Relaxed structures: LiBr

One point defect at a time was put into LiBr: Li vacancy; Kr interstitial. The perfect cell has 54 atoms. Its lattice was held, and the atoms relaxed.

LiBr (F-43m), relaxed in r2SCAN+D3(BJ):
{"group": "F-43m", "cell": {"a": 5.792}, "sites": [["Br", "4d", 0.25, 0.25, 0.75], ["Li", "4a", 0, 0, 0]]}

A neutral Li vacancy in LiBr (F-43m), 54-atom cell, spin-polarized, relaxed in r2SCAN:
{"group": "F-43m", "cell": {"a": 17.542}, "sites": [["Br", "4a", 0, 0, 0], ["Br", "16e", 0.1646, 0.1646, 0.3354], ["Br", "16e", 0.1667, 0.1667, 0.6667], ["Br", "24f", 0, 0, 0.3332], ["Br", "48h", 0.0005, 0.3335, 0.6665], ["Li", "16e", 0.0832, 0.0832, 0.9168], ["Li", "16e", 0.0835, 0.0835, 0.5835], ["Li", "24g", 0.0833, 0.25, 0.75], ["Li", "48h", 0.084, 0.084, 0.2489]]}

A neutral Li vacancy in LiBr (F-43m), 54-atom cell, spin-polarized, relaxed in PBEsol:
{"group": "F-43m", "cell": {"a": 17.421}, "sites": [["Br", "4a", 0, 0, 0], ["Br", "16e", 0.1649, 0.1649, 0.3351], ["Br", "16e", 0.1667, 0.1667, 0.6667], ["Br", "24f", 0, 0, 0.3333], ["Br", "48h", 0.0006, 0.1665, 0.8335], ["Li", "16e", 0.0832, 0.0832, 0.9168], ["Li", "16e", 0.0835, 0.0835, 0.5835], ["Li", "24g", 0.0833, 0.25, 0.75], ["Li", "48h", 0.0841, 0.0841, 0.2491]]}

A neutral Li vacancy in LiBr (F-43m), 54-atom cell, spin-polarized, relaxed in r2SCAN+D3(BJ):
{"group": "F-43m", "cell": {"a": 17.376}, "sites": [["Br", "4d", 0.25, 0.25, 0.75], ["Br", "16e", 0.0833, 0.0833, 0.0833], ["Br", "16e", 0.0833, 0.0833, 0.4167], ["Br", "24g", 0.0832, 0.25, 0.25], ["Br", "48h", 0.0834, 0.0834, 0.7495], ["Li", "16e", 0.1665, 0.1665, 0.3335], ["Li", "16e", 0.1668, 0.1668, 0.6668], ["Li", "24f", 0, 0, 0.3334], ["Li", "48h", 0.0008, 0.1656, 0.8344]]}

A neutral Kr interstitial in LiBr (F-43m), 54-atom cell, relaxed in r2SCAN:
{"group": "Imm2", "cell": {"a": 12.404, "b": 12.404, "c": 17.542}, "sites": [["Br", "2a", 0, 0, 0.0333], ["Br", "2a", 0, 0, 0.2466], ["Br", "2a", 0, 0, 0.5857], ["Br", "4c", 0.163, 0.5, 0.0813], ["Br", "4c", 0.169, 0.5, 0.4234], ["Br", "4c", 0.1724, 0.5, 0.7422], ["Br", "4d", 0, 0.3311, 0.9129], ["Br", "4d", 0, 0.3325, 0.5823], ["Br", "4d", 0, 0.3397, 0.2559], ["Br", "8e", 0.1649, 0.1624, 0.4137], ["Br", "8e", 0.171, 0.1707, 0.7488], ["Br", "8e", 0.1835, 0.1919, 0.0873], ["Kr", "2a", 0, 0, 0.8507], ["Li", "2b", 0, 0.5, 0.3443], ["Li", "2b", 0, 0.5, 0.6662], ["Li", "2b", 0, 0.5, 0.9939], ["Li", "4c", 0.1465, 0, 0.1423], ["Li", "4c", 0.1663, 0, 0.5008], ["Li", "4c", 0.2085, 0, 0.8148], ["Li", "4d", 0, 0.1621, 0.3297], ["Li", "4d", 0, 0.1689, 0.6661], ["Li", "4d", 0, 0.1953, 0.0222], ["Li", "8e", 0.1631, 0.3438, 0.1707], ["Li", "8e", 0.1633, 0.3239, 0.4992], ["Li", "8e", 0.1696, 0.3411, 0.8298]]}

A neutral Kr interstitial in LiBr (F-43m), 54-atom cell, relaxed in PBEsol:
{"group": "Imm2", "cell": {"a": 12.318, "b": 12.318, "c": 17.421}, "sites": [["Br", "2a", 0, 0, 0.0341], ["Br", "2a", 0, 0, 0.2463], ["Br", "2a", 0, 0, 0.5857], ["Br", "4c", 0.1627, 0.5, 0.0814], ["Br", "4c", 0.1686, 0.5, 0.4242], ["Br", "4c", 0.1739, 0.5, 0.7408], ["Br", "4d", 0, 0.3319, 0.9122], ["Br", "4d", 0, 0.3324, 0.5826], ["Br", "4d", 0, 0.3401, 0.2567], ["Br", "8e", 0.165, 0.1619, 0.4135], ["Br", "8e", 0.1706, 0.171, 0.749], ["Br", "8e", 0.1835, 0.1921, 0.0872], ["Kr", "2a", 0, 0, 0.8512], ["Li", "2b", 0, 0.5, 0.3452], ["Li", "2b", 0, 0.5, 0.6662], ["Li", "2b", 0, 0.5, 0.9938], ["Li", "4c", 0.1471, 0, 0.1423], ["Li", "4c", 0.1664, 0, 0.5011], ["Li", "4c", 0.2099, 0, 0.8146], ["Li", "4d", 0, 0.1617, 0.3296], ["Li", "4d", 0, 0.1686, 0.6663], ["Li", "4d", 0, 0.1962, 0.0219], ["Li", "8e", 0.1628, 0.3441, 0.1711], ["Li", "8e", 0.163, 0.3234, 0.499], ["Li", "8e", 0.1697, 0.342, 0.8295]]}

A neutral Kr interstitial in LiBr (F-43m), 54-atom cell, relaxed in r2SCAN+D3(BJ):
{"group": "Imm2", "cell": {"a": 12.287, "b": 12.287, "c": 17.376}, "sites": [["Br", "2a", 0, 0, 0.0323], ["Br", "2a", 0, 0, 0.2461], ["Br", "2a", 0, 0, 0.5861], ["Br", "4c", 0.1625, 0.5, 0.0809], ["Br", "4c", 0.1702, 0.5, 0.4245], ["Br", "4c", 0.1735, 0.5, 0.7412], ["Br", "4d", 0, 0.3307, 0.912], ["Br", "4d", 0, 0.3325, 0.5823], ["Br", "4d", 0, 0.3402, 0.2569], ["Br", "8e", 0.1648, 0.1621, 0.4136], ["Br", "8e", 0.1711, 0.1712, 0.7488], ["Br", "8e", 0.1834, 0.1923, 0.0876], ["Kr", "2a", 0, 0, 0.85], ["Li", "2b", 0, 0.5, 0.3461], ["Li", "2b", 0, 0.5, 0.666], ["Li", "2b", 0, 0.5, 0.993], ["Li", "4c", 0.1475, 0, 0.1421], ["Li", "4c", 0.1661, 0, 0.5011], ["Li", "4c", 0.2082, 0, 0.815], ["Li", "4d", 0, 0.1618, 0.3295], ["Li", "4d", 0, 0.1692, 0.6664], ["Li", "4d", 0, 0.196, 0.022], ["Li", "8e", 0.1623, 0.3446, 0.1712], ["Li", "8e", 0.1635, 0.3236, 0.4991], ["Li", "8e", 0.1699, 0.3415, 0.8296]]}
